Tetragonal ScPt2Si2 from first principles

This crystal was modelled from EuNi2Si2 (I4/mmm) by replacing Eu by Sc, then replacing Ni by Pt.

The geometry is from r2SCAN (our DFT code, 500 eV cutoff) under symmetry constraints. Single-point runs followed with RPA@r2SCAN (VASP). Values from the hybrid HSE06 (our DFT code) and the machine-learned potential SevenNet-l3i5 follow a separate relaxation.

Computing times, on virtual CPUs of a shared AMD EPYC server
Method | k-points | One run
r2SCAN (our DFT code) | 10×10×10 | 49 s on 1 CPU
r2SCAN (our DFT code, second run) | 10×10×10 | 43 s on 1 CPU
HSE06 (our DFT code) | 8×8×8 | 79 s on 4 CPUs
HISS (our DFT code) | 8×8×8 | 76 s on 4 CPUs
RPA@r2SCAN (VASP) | n/a | not given
SevenNet-l3i5 | n/a | under 1 s on 1 CPU
One run is the wall time to compute the 5-atom cell from scratch, at fixed geometry with those k-points, plus any analysis of its bands, orbitals and charges, which differs between methods. The RPA's time for a cell covers about twenty starts of its program, on the primitive cell and several k-meshes, which count as one run.

A machine-learned potential finds that this structure, once disturbed, distorts and gains at least 33 meV per atom. The RPA's numerical error is about 5 meV per atom in a crystal with a clear gap and 15 in one without, or at times three times that, so it doesn't resolve smaller differences. HSE06 tends to make a metal's bands too wide and its moments too large, so a GGA is often nearer to measurement. The density of states is a broadened average over interpolated bands, and can be 20% or more from the value at the Fermi level itself.

Property | Method and value
Formation energy (eV/atom) | r2SCAN gives −0.960, HSE06 gives −1.029, RPA@r2SCAN gives −0.839, SevenNet-l3i5 gives −0.900
Volume per atom (Å³) | r2SCAN gives 16.12, HSE06 gives 15.95, SevenNet-l3i5 gives 16.63
Density of states at E_F (states/eV per atom) | r2SCAN gives 0.57, HSE06 gives 0.37
Highest phonon at Γ (cm⁻¹) | r2SCAN gives 519, SevenNet-l3i5 gives 500

It has no band gap in r2SCAN, and the states at the Fermi level are mainly Pt d, Sc d and Si p. It has none in HSE06 or HISS either.

At 0 K, r2SCAN finds a vibration that is very soft or unstable.

The crystal is tetragonal (I4/mmm). Its primitive cell in extended XYZ format, in Å:
5
Lattice="-4.0134 0 0 0 4.0134 0 -2.0067 -2.0067 -5.0039" pbc="T T T"
Si -2.007 2.007 -1.123
Si -4.013 0 -3.881
Pt -2.007 0 -2.502
Pt -4.013 2.007 -2.502
Sc 0 0 0